Relaxed structures: MgGeO3

Biaxial strain was applied to MgGeO3 in the (010) plane. Positive strain is tensile. The atoms and the rest of the lattice relaxed, so that the only stress is the imposed one.

MgGeO3 (Cmcm), relaxed in rMS-RPBEl (VASP):
{"group": "Cmcm", "cell": {"a": 2.838, "b": 9.478, "c": 6.993}, "sites": [["Ge", "4a", 0, 0, 0], ["Mg", "4c", 0, 0.2612, 0.75], ["O", "4c", 0, 0.0831, 0.25], ["O", "8f", 0, 0.3694, 0.0592]]}

MgGeO3 (Cmcm), relaxed in vdW-DF-cx (SIESTA):
{"group": "Cmcm", "cell": {"a": 2.862, "b": 9.471, "c": 7.001}, "sites": [["Ge", "4a", 0, 0, 0], ["Mg", "4c", 0, 0.2616, 0.75], ["O", "4c", 0, 0.084, 0.25], ["O", "8f", 0, 0.3664, 0.0585]]}

MgGeO3 (Cmcm), -2% biaxial strain in the (010) plane, relaxed in r2SCAN (our DFT code):
{"group": "Cmcm", "cell": {"a": 2.753, "b": 9.422, "c": 6.792}, "sites": [["Ge", "4a", 0, 0, 0], ["Mg", "4c", 0, 0.2583, 0.75], ["O", "4c", 0, 0.0837, 0.25], ["O", "8f", 0, 0.3688, 0.0611]]}

MgGeO3 (Cmcm), -2% biaxial strain in the (010) plane, relaxed in PBEsol (our DFT code):
{"group": "Cmcm", "cell": {"a": 2.764, "b": 9.454, "c": 6.806}, "sites": [["Ge", "4a", 0, 0, 0], ["Mg", "4c", 0, 0.2585, 0.75], ["O", "4c", 0, 0.084, 0.25], ["O", "8f", 0, 0.368, 0.0607]]}

MgGeO3 (Cmcm), -2% biaxial strain in the (010) plane, relaxed in rMS-RPBEl (VASP):
{"group": "Cmcm", "cell": {"a": 2.781, "b": 9.541, "c": 6.853}, "sites": [["Ge", "4a", 0, 0, 0], ["Mg", "4c", 0, 0.2594, 0.75], ["O", "4c", 0, 0.0832, 0.25], ["O", "8f", 0, 0.369, 0.0602]]}

MgGeO3 (Cmcm), -2% biaxial strain in the (010) plane, relaxed in vdW-DF-cx (SIESTA):
{"group": "Cmcm", "cell": {"a": 2.805, "b": 9.55, "c": 6.861}, "sites": [["Ge", "4a", 0, 0, 0], ["Mg", "4c", 0, 0.2598, 0.75], ["O", "4c", 0, 0.0846, 0.25], ["O", "8f", 0, 0.3662, 0.0598]]}

MgGeO3 (Cmcm), -1% biaxial strain in the (010) plane, relaxed in r2SCAN (our DFT code):
{"group": "Cmcm", "cell": {"a": 2.781, "b": 9.381, "c": 6.861}, "sites": [["Ge", "4a", 0, 0, 0], ["Mg", "4c", 0, 0.2591, 0.75], ["O", "4c", 0, 0.0834, 0.25], ["O", "8f", 0, 0.369, 0.0606]]}

MgGeO3 (Cmcm), -1% biaxial strain in the (010) plane, relaxed in PBEsol (our DFT code):
{"group": "Cmcm", "cell": {"a": 2.792, "b": 9.411, "c": 6.876}, "sites": [["Ge", "4a", 0, 0, 0], ["Mg", "4c", 0, 0.2593, 0.75], ["O", "4c", 0, 0.0838, 0.25], ["O", "8f", 0, 0.3681, 0.0601]]}

MgGeO3 (Cmcm), -1% biaxial strain in the (010) plane, relaxed in rMS-RPBEl (VASP):
{"group": "Cmcm", "cell": {"a": 2.809, "b": 9.509, "c": 6.923}, "sites": [["Ge", "4a", 0, 0, 0], ["Mg", "4c", 0, 0.2603, 0.75], ["O", "4c", 0, 0.0832, 0.25], ["O", "8f", 0, 0.3692, 0.0598]]}

MgGeO3 (Cmcm), -1% biaxial strain in the (010) plane, relaxed in vdW-DF-cx (SIESTA):
{"group": "Cmcm", "cell": {"a": 2.833, "b": 9.51, "c": 6.931}, "sites": [["Ge", "4a", 0, 0, 0], ["Mg", "4c", 0, 0.2607, 0.75], ["O", "4c", 0, 0.0843, 0.25], ["O", "8f", 0, 0.3663, 0.0592]]}

MgGeO3 (Cmcm), +1% biaxial strain in the (010) plane, relaxed in r2SCAN (our DFT code):
{"group": "Cmcm", "cell": {"a": 2.838, "b": 9.303, "c": 7.0}, "sites": [["Ge", "4a", 0, 0, 0], ["Mg", "4c", 0, 0.261, 0.75], ["O", "4c", 0, 0.0828, 0.25], ["O", "8f", 0, 0.3692, 0.0592]]}

MgGeO3 (Cmcm), +1% biaxial strain in the (010) plane, relaxed in PBEsol (our DFT code):
{"group": "Cmcm", "cell": {"a": 2.849, "b": 9.329, "c": 7.015}, "sites": [["Ge", "4a", 0, 0, 0], ["Mg", "4c", 0, 0.2612, 0.75], ["O", "4c", 0, 0.083, 0.25], ["O", "8f", 0, 0.3683, 0.0586]]}

MgGeO3 (Cmcm), +1% biaxial strain in the (010) plane, relaxed in rMS-RPBEl (VASP):
{"group": "Cmcm", "cell": {"a": 2.866, "b": 9.447, "c": 7.062}, "sites": [["Ge", "4a", 0, 0, 0], ["Mg", "4c", 0, 0.2624, 0.75], ["O", "4c", 0, 0.0828, 0.25], ["O", "8f", 0, 0.3696, 0.0584]]}

MgGeO3 (Cmcm), +1% biaxial strain in the (010) plane, relaxed in vdW-DF-cx (SIESTA):
{"group": "Cmcm", "cell": {"a": 2.891, "b": 9.431, "c": 7.072}, "sites": [["Ge", "4a", 0, 0, 0], ["Mg", "4c", 0, 0.2625, 0.75], ["O", "4c", 0, 0.0837, 0.25], ["O", "8f", 0, 0.3664, 0.0577]]}

MgGeO3 (Cmcm), +2% biaxial strain in the (010) plane, relaxed in r2SCAN (our DFT code):
{"group": "Cmcm", "cell": {"a": 2.866, "b": 9.265, "c": 7.069}, "sites": [["Ge", "4a", 0, 0, 0], ["Mg", "4c", 0, 0.2621, 0.75], ["O", "4c", 0, 0.0823, 0.25], ["O", "8f", 0, 0.3692, 0.0583]]}

MgGeO3 (Cmcm), +2% biaxial strain in the (010) plane, relaxed in PBEsol (our DFT code):
{"group": "Cmcm", "cell": {"a": 2.877, "b": 9.288, "c": 7.084}, "sites": [["Ge", "4a", 0, 0, 0], ["Mg", "4c", 0, 0.2624, 0.75], ["O", "4c", 0, 0.0825, 0.25], ["O", "8f", 0, 0.3683, 0.0577]]}

MgGeO3 (Cmcm), +2% biaxial strain in the (010) plane, relaxed in rMS-RPBEl (VASP):
{"group": "Cmcm", "cell": {"a": 2.895, "b": 9.416, "c": 7.132}, "sites": [["Ge", "4a", 0, 0, 0], ["Mg", "4c", 0, 0.2638, 0.75], ["O", "4c", 0, 0.0824, 0.25], ["O", "8f", 0, 0.3696, 0.0575]]}

MgGeO3 (Cmcm), +2% biaxial strain in the (010) plane, relaxed in vdW-DF-cx (SIESTA):
{"group": "Cmcm", "cell": {"a": 2.919, "b": 9.392, "c": 7.142}, "sites": [["Ge", "4a", 0, 0, 0], ["Mg", "4c", 0, 0.2637, 0.75], ["O", "4c", 0, 0.0831, 0.25], ["O", "8f", 0, 0.3664, 0.0568]]}

MgGeO3 (Cmcm), +2% biaxial strain in the (010) plane, other dimensions held, relaxed in r2SCAN (our DFT code):
{"group": "Cmcm", "cell": {"a": 2.866, "b": 9.341, "c": 7.069}, "sites": [["Ge", "4a", 0, 0, 0], ["Mg", "4c", 0, 0.2627, 0.75], ["O", "4c", 0, 0.0824, 0.25], ["O", "8f", 0, 0.3699, 0.0582]]}

MgGeO3 (Cmcm), +2% biaxial strain in the (010) plane, other dimensions held, relaxed in PBEsol (our DFT code):
{"group": "Cmcm", "cell": {"a": 2.877, "b": 9.37, "c": 7.084}, "sites": [["Ge", "4a", 0, 0, 0], ["Mg", "4c", 0, 0.2631, 0.75], ["O", "4c", 0, 0.0826, 0.25], ["O", "8f", 0, 0.369, 0.0576]]}

MgGeO3 (Cmcm), +2% biaxial strain in the (010) plane, other dimensions held, relaxed in rMS-RPBEl (VASP):
{"group": "Cmcm", "cell": {"a": 2.895, "b": 9.478, "c": 7.132}, "sites": [["Ge", "4a", 0, 0, 0], ["Mg", "4c", 0, 0.2643, 0.75], ["O", "4c", 0, 0.0825, 0.25], ["O", "8f", 0, 0.3701, 0.0574]]}

MgGeO3 (Cmcm), +2% biaxial strain in the (010) plane, other dimensions held, relaxed in vdW-DF-cx (SIESTA):
{"group": "Cmcm", "cell": {"a": 2.919, "b": 9.471, "c": 7.142}, "sites": [["Ge", "4a", 0, 0, 0], ["Mg", "4c", 0, 0.2643, 0.75], ["O", "4c", 0, 0.0831, 0.25], ["O", "8f", 0, 0.367, 0.0567]]}
